Tetragonal Co8SiN from first principles

This crystal was built from Co8CN (P-42m; itself made from Fe4N by substitution) by replacing C by Si.

We optimised the atoms and lattice with plane-wave PBEsol in VASP, keeping the symmetry.

Computing times, on virtual CPUs of a shared server
Method | k-points | One run
PBEsol (VASP) | 8×8×4 | 3.8 min on 8 CPUs
One run is the wall time to compute the 10-atom cell from scratch, at fixed geometry with those k-points, plus any analysis of its bands, orbitals and charges, which differs between methods.

The cell's proportions changed by 44% as it relaxed. A machine-learned potential finds that this structure, once disturbed, distorts and gains at least 197 meV per atom. The density of states is a broadened average over interpolated bands, and can be 20% or more from the value at the Fermi level itself. Bulk Co8SiN was computed with parallel spins. At its relaxed geometry under PBEsol, one antiparallel start ends within 15 meV per magnetic atom, so the true order is left open.

data_Co8SiN
_symmetry_space_group_name_H-M 'P-42m'
_symmetry_Int_Tables_number 111
_cell_length_a 3.402
_cell_length_b 3.402
_cell_length_c 9.754
_cell_angle_alpha 90
_cell_angle_beta 90
_cell_angle_gamma 90
loop_
_atom_site_label
_atom_site_fract_x
_atom_site_fract_y
_atom_site_fract_z
Si1 0 0 0.5
N1 0 0 0
Co1 0.2547 0.7453 0.1276
Co2 0.2496 0.2496 0.3049

Property | PBEsol
Formation energy (eV/atom) | 0.277
Spin moment per atom (μB) | 0.78
Volume per atom (Å³) | 11.29
Density of states at E_F (states/eV per atom) | 1.03

It has no band gap in PBEsol, and the states at the Fermi level are mainly Co d.

In PBEsol it is unstable against its elements.